Relaxed structures: Ba2SiS4

One point defect at a time was put into Ba2SiS4: S-on-Si antisite; Ba vacancy (11-fold site); Ba vacancy (8-fold site). The perfect cell has 28 atoms. Its lattice was held, and the atoms relaxed.

A neutral S-on-Si antisite in Ba2SiS4 (P21/m), 28-atom cell, relaxed in r2SCAN:
28
Lattice="3.854 0 8.4242 -6.6755 6.7775 0.0519 -6.6755 -6.7775 0.0519" pbc="T T T"
Ba -5.492 1.694 0.334
Ba -5.111 -5.083 0.38
S -11.088 -1.713 0.407
S -4.413 -1.676 0.355
Si -1.942 1.694 1.722
S -8.822 1.694 2.113
S -0.748 0.011 2.248
S -7.424 -3.399 2.3
S -7.591 0.065 2.454
S -7.591 3.324 2.454
S -3.719 1.694 2.938
S -3.684 -5.083 3.486
Ba -3.176 -1.566 3.649
Ba -9.852 -1.823 3.7
Ba 0.247 1.694 4.887
Ba -6.246 1.694 5.041
S -5.777 -1.737 5.475
S -5.777 5.126 5.475
S -2.029 -3.38 6.186
S -8.704 -0.009 6.238
S -2.037 -0.021 6.153
S -2.037 3.41 6.153
Si -0.851 -1.701 6.648
Si -7.526 -1.688 6.7
S -4.868 1.694 7.664
Ba -4.123 -1.619 8.085
S 1.547 1.694 8.062
Ba -4.123 5.008 8.085

A neutral S-on-Si antisite in Ba2SiS4 (P21/m), 28-atom cell, relaxed in PBEsol:
28
Lattice="3.7698 0 8.2981 -6.5603 6.6526 0.0651 -6.5603 -6.6526 0.0651" pbc="T T T"
Ba -5.07 -4.989 0.412
S -4.349 -1.644 0.389
Ba -5.379 1.663 0.351
S -10.909 -1.682 0.454
Si -1.903 1.663 1.729
S -8.652 1.663 2.026
S -0.705 -0.021 2.25
S -7.265 -3.305 2.315
S -7.416 0.031 2.41
S -7.416 3.296 2.41
S -3.674 1.663 2.943
S -3.655 -4.989 3.436
Ba -3.131 -1.579 3.591
Ba -9.691 -1.747 3.656
Ba 0.245 1.663 4.829
Ba -6.164 1.663 4.979
S -5.679 -1.688 5.388
S -5.679 5.014 5.388
S -2.042 -3.355 6.092
S -2.057 0.005 6.059
S -2.057 3.322 6.059
S -8.603 0.029 6.157
Si -7.424 -1.655 6.618
Si -0.864 -1.671 6.553
S -4.775 1.663 7.611
S 1.531 1.663 7.931
Ba -4.064 -1.613 7.983
Ba -4.064 4.94 7.983

A neutral Ba vacancy (11-fold site) in Ba2SiS4 (P21/m), 28-atom cell, spin-polarized, relaxed in r2SCAN:
27
Lattice="3.854 0 8.4242 -6.6755 6.7775 0.0519 -6.6755 -6.7775 0.0519" pbc="T T T"
S -4.385 -1.533 0.301
S -11.06 -1.856 0.353
Ba -5.409 1.694 0.377
Si -8.621 1.694 1.849
Si -1.96 1.694 1.875
S -7.465 0.009 2.396
S -0.845 -0.005 2.433
S -7.465 3.38 2.396
S -7.521 -3.383 2.484
S -3.782 -5.083 2.852
S -3.79 1.694 3.011
Ba -3.246 -1.697 3.517
Ba -9.921 -1.692 3.569
Ba 0.315 1.694 4.839
Ba -6.317 1.694 5.036
S -5.711 -1.753 5.551
S -5.711 5.142 5.551
S -2.091 -0.025 6.107
S -2.091 3.413 6.107
S -2.004 -3.361 6.151
S -8.679 -0.028 6.202
Si -0.834 -1.66 6.623
Si -7.51 -1.729 6.675
Ba -3.99 -1.898 8.197
S -5.024 1.694 8.177
S 1.544 1.694 8.188
Ba -3.99 5.287 8.197

A neutral Ba vacancy (11-fold site) in Ba2SiS4 (P21/m), 28-atom cell, spin-polarized, relaxed in PBEsol (doubtful):
27
Lattice="3.7698 0 8.2981 -6.5603 6.6526 0.0651 -6.5603 -6.6526 0.0651" pbc="T T T"
S -4.304 -1.484 0.343
S -10.864 -1.842 0.408
Ba -5.344 1.663 0.377
Si -8.521 1.663 1.831
Si -1.945 1.663 1.833
S -7.31 -0.005 2.416
S -0.791 -0.027 2.401
S -7.31 3.332 2.416
S -7.351 -3.299 2.466
S -3.766 -4.989 2.861
S -3.75 1.663 2.991
Ba -3.208 -1.698 3.468
Ba -9.768 -1.628 3.533
Ba 0.336 1.663 4.797
Ba -6.217 1.663 5.015
S -5.607 -1.695 5.466
S -5.607 5.021 5.466
S -2.096 -0.003 5.994
S -2.096 3.33 5.994
S -2.038 -3.322 6.059
S -8.599 -0.005 6.124
Si -0.835 -1.637 6.541
Si -7.396 -1.689 6.606
S -4.847 1.663 8.019
S 1.501 1.663 8.019
Ba -3.939 -1.822 8.085
Ba -3.939 5.148 8.085

A neutral Ba vacancy (8-fold site) in Ba2SiS4 (P21/m), 28-atom cell, spin-polarized, relaxed in r2SCAN:
27
Lattice="3.854 0 8.4242 -6.6755 6.7775 0.0519 -6.6755 -6.7775 0.0519" pbc="T T T"
Ba -5.301 1.694 0.243
S -4.432 -1.645 0.31
S -11.107 -1.744 0.362
Ba -5.42 -5.083 0.472
Si -8.593 1.694 1.838
Si -1.951 1.694 2.02
S -7.392 0.013 2.334
S -7.392 3.375 2.334
S -0.799 -0.023 2.412
S -7.474 -3.366 2.464
S -10.336 1.694 3.022
S -3.804 1.694 3.022
Ba -3.267 -1.823 3.556
Ba -9.943 -1.566 3.608
Ba -6.378 1.694 4.915
S -5.741 -1.424 5.557
S -5.741 4.813 5.557
S -2.036 -0.097 6.025
S -2.036 3.485 6.025
S -2.149 -3.384 6.197
S -8.824 -0.005 6.249
Si -0.84 -1.745 6.61
Si -7.515 -1.643 6.662
Ba -4.099 -1.616 8.144
S -5.047 1.694 8.146
Ba -4.099 5.005 8.144
S 1.746 1.694 8.321

A neutral Ba vacancy (8-fold site) in Ba2SiS4 (P21/m), 28-atom cell, spin-polarized, relaxed in PBEsol (doubtful):
27
Lattice="3.7698 0 8.2981 -6.5603 6.6526 0.0651 -6.5603 -6.6526 0.0651" pbc="T T T"
Ba -5.201 1.663 0.241
S -4.377 -1.644 0.346
S -10.938 -1.683 0.411
Ba -5.327 -4.989 0.469
Si -8.457 1.663 1.822
Si -1.897 1.663 1.97
S -7.227 -0.012 2.317
S -7.227 3.338 2.317
S -0.719 -0.037 2.441
S -7.279 -3.289 2.506
S -3.617 -4.989 2.966
S -3.751 1.663 2.991
Ba -3.214 -1.768 3.508
Ba -9.775 -1.559 3.573
Ba -6.264 1.663 4.875
S -5.639 -1.403 5.472
S -5.639 4.729 5.472
S -2.08 -0.076 5.956
S -2.08 3.402 5.956
S -2.155 -3.366 6.08
S -8.715 0.04 6.145
Si -0.858 -1.717 6.515
Si -7.418 -1.609 6.58
Ba -4.05 -1.658 8.043
S -4.984 1.663 8.006
Ba -4.05 4.985 8.043
S 1.703 1.663 8.15
